Relaxed structures: ScAlTa2O8

One point defect at a time was put into ScAlTa2O8: O vacancy (next to 2 Sc and 1 Ta); O vacancy (next to 1 Al and 2 Ta). The perfect cell has 24 atoms. Its lattice was held, and the atoms relaxed.

A neutral O vacancy (next to 2 Sc and 1 Ta) in ScAlTa2O8 (P2/m), 24-atom cell, spin-polarized, relaxed in r2SCAN:
23
Lattice="-4.6381 3.0583 0.0079 4.6381 3.0583 -0.0079 0.1743 3.0583 -9.3611" pbc="T T T"
O 3.426 6.117 -8.381
O 0.956 4.67 -7.892
O 0.956 7.564 -7.892
Ta 0.131 3.058 -6.938
Ta 0.181 6.117 -6.767
O -0.896 4.615 -6.023
O 3.743 4.56 -6.031
O 1.514 3.058 -5.559
O 1.561 6.117 -5.52
Al 2.435 4.556 -4.657
Al -2.203 4.619 -4.649
O -1.345 3.058 -3.822
O -1.349 6.117 -3.793
O -3.604 4.576 -3.357
O 1.034 4.599 -3.364
Ta 0.058 3.058 -2.482
Ta 0.072 6.117 -2.421
O -0.83 1.543 -1.521
O -0.83 4.573 -1.521
O -3.237 3.058 -0.97
O 1.404 3.058 -1.024
Sc 2.284 1.566 -0.011
Sc 2.284 4.551 -0.011

A neutral O vacancy (next to 2 Sc and 1 Ta) in ScAlTa2O8 (P2/m), 24-atom cell, spin-polarized, relaxed in PBEsol:
23
Lattice="-4.637 3.0517 0.0083 4.637 3.0517 -0.0083 0.1751 3.0517 -9.3599" pbc="T T T"
O 3.452 6.103 -8.405
O 0.908 4.736 -7.904
O 0.908 7.471 -7.904
Ta 0.253 3.052 -7.052
Ta 0.114 6.103 -6.668
O -0.867 4.541 -6.036
O 3.77 4.614 -6.044
O 1.552 3.052 -5.597
O 1.556 6.103 -5.503
Al -2.191 4.598 -4.639
Al 2.446 4.558 -4.647
O -1.36 3.052 -3.803
O -1.312 6.103 -3.835
O 1.037 4.568 -3.357
O -3.6 4.587 -3.349
Ta 0.048 3.052 -2.464
Ta 0.076 6.103 -2.41
O -0.858 1.521 -1.506
O -0.858 4.583 -1.506
O -3.214 3.052 -0.981
O 1.354 3.052 -0.975
Sc 2.268 1.572 -0.005
Sc 2.268 4.532 -0.005

A neutral O vacancy (next to 2 Sc and 1 Ta) in ScAlTa2O8 (P2/m), 24-atom cell, spin-polarized, relaxed in r2SCAN+rVV10:
23
Lattice="-4.6206 3.0573 0.0017 4.6206 3.0573 -0.0017 0.1611 3.0573 -9.341" pbc="T T T"
O 3.405 6.115 -8.36
O 0.94 4.673 -7.878
O 0.94 7.556 -7.878
Ta 0.129 3.057 -6.929
Ta 0.164 6.115 -6.751
O -0.903 4.609 -6.013
O 3.717 4.563 -6.015
O 1.501 3.057 -5.545
O 1.544 6.115 -5.505
Al -2.201 4.615 -4.641
Al 2.42 4.557 -4.643
O -1.345 3.057 -3.816
O -1.347 6.115 -3.788
O -3.592 4.574 -3.354
O 1.028 4.598 -3.356
Ta 0.058 3.057 -2.476
Ta 0.067 6.115 -2.413
O -0.833 1.544 -1.517
O -0.833 4.571 -1.517
O -3.227 3.057 -0.97
O 1.399 3.057 -1.019
Sc 2.278 1.564 -0.006
Sc 2.278 4.55 -0.006

A neutral O vacancy (next to 1 Al and 2 Ta) in ScAlTa2O8 (P2/m), 24-atom cell, relaxed in r2SCAN:
23
Lattice="-4.6381 3.0583 0.0079 4.6381 3.0583 -0.0079 0.1743 3.0583 -9.3611" pbc="T T T"
Sc -2.169 7.61 -9.297
Sc 2.472 7.643 -9.33
O -1.108 6.098 -8.424
O 3.287 6.098 -8.23
O 0.974 4.424 -7.782
O 0.978 7.764 -7.777
Ta 0.271 6.207 -7.05
Ta -0.061 3.169 -6.724
O -0.884 4.751 -5.958
O 1.652 6.072 -5.631
O 1.44 3.064 -5.464
Al -2.248 4.617 -4.695
Al 2.351 4.565 -4.636
O -1.264 2.996 -3.922
O -1.402 6.147 -3.774
O -3.597 4.516 -3.329
O 1.006 4.63 -3.334
Ta 0.093 3.04 -2.476
Ta 0.008 6.108 -2.408
O -0.858 1.562 -1.561
O -0.871 4.527 -1.584
O 1.389 3.04 -1.006
O -3.34 3.04 -0.932

A neutral O vacancy (next to 1 Al and 2 Ta) in ScAlTa2O8 (P2/m), 24-atom cell, relaxed in PBEsol:
23
Lattice="-4.637 3.0517 0.0083 4.637 3.0517 -0.0083 0.1751 3.0517 -9.3599" pbc="T T T"
Sc -2.154 7.593 -9.302
Sc 2.458 7.626 -9.326
O -1.106 6.078 -8.433
O 3.275 6.087 -8.224
O 0.983 4.403 -7.784
O 0.961 7.757 -7.773
Ta 0.286 6.173 -7.071
Ta -0.064 3.172 -6.723
O -0.879 4.762 -5.959
O 1.661 6.062 -5.642
O 1.431 3.053 -5.46
Al -2.246 4.6 -4.693
Al 2.36 4.558 -4.643
O -1.255 2.999 -3.928
O -1.414 6.13 -3.759
O -3.603 4.492 -3.326
O 1.004 4.636 -3.33
Ta 0.116 3.028 -2.493
Ta -0.013 6.09 -2.384
O -0.861 1.575 -1.557
O -0.869 4.502 -1.574
O 1.408 3.031 -1.013
O -3.349 3.038 -0.911

A neutral O vacancy (next to 1 Al and 2 Ta) in ScAlTa2O8 (P2/m), 24-atom cell, relaxed in r2SCAN+rVV10:
23
Lattice="-4.6206 3.0573 0.0017 4.6206 3.0573 -0.0017 0.1611 3.0573 -9.341" pbc="T T T"
Sc 2.441 4.549 -9.276
Sc 2.448 7.642 -9.301
O -1.113 6.097 -8.413
O 3.249 6.096 -8.197
O 0.95 4.416 -7.76
O 0.953 7.768 -7.752
Ta 0.258 6.196 -7.034
Ta -0.089 3.154 -6.689
O -0.886 4.768 -5.946
O 1.654 6.073 -5.626
O 1.428 3.064 -5.45
Al -2.244 4.616 -4.687
Al 2.352 4.563 -4.639
O -1.241 2.996 -3.941
O -1.405 6.144 -3.764
O -3.579 4.505 -3.326
O 1.007 4.639 -3.329
Ta 0.103 3.04 -2.478
Ta -0.001 6.104 -2.397
O -0.862 1.572 -1.563
O -0.878 4.516 -1.585
O 1.39 3.04 -1.007
O -3.342 3.038 -0.923
